Relaxed structures: Cu2CdSnTe4

In Cu2CdSnTe4, every Cu atom was replaced by Au or Tl. Each began in the structure of Cu2CdSnTe4, and the atoms and the lattice relaxed within its symmetry.

Au2CdSnTe4 (I-42m), relaxed in PBEsol:
{"group": "I-42m", "cell": {"a": 6.409, "c": 12.65}, "sites": [["Au", "4d", 0, 0.5, 0.25], ["Cd", "2a", 0, 0, 0], ["Sn", "2b", 0, 0, 0.5], ["Te", "8i", 0.2494, 0.2494, 0.6339]]}

Tl2CdSnTe4 (I-42m), unstable to distortion according to a learned potential, relaxed in r2SCAN:
{"group": "I-42m", "cell": {"a": 6.394, "c": 16.642}, "sites": [["Cd", "2a", 0, 0, 0], ["Sn", "2b", 0, 0, 0.5], ["Te", "8i", 0.2435, 0.2435, 0.6013], ["Tl", "4d", 0, 0.5, 0.25]]}

Tl2CdSnTe4 (I-42m), unstable to distortion according to a learned potential, relaxed in PBEsol:
{"group": "I-42m", "cell": {"a": 6.327, "c": 16.301}, "sites": [["Cd", "2a", 0, 0, 0], ["Sn", "2b", 0, 0, 0.5], ["Te", "8i", 0.246, 0.246, 0.6037], ["Tl", "4d", 0, 0.5, 0.25]]}
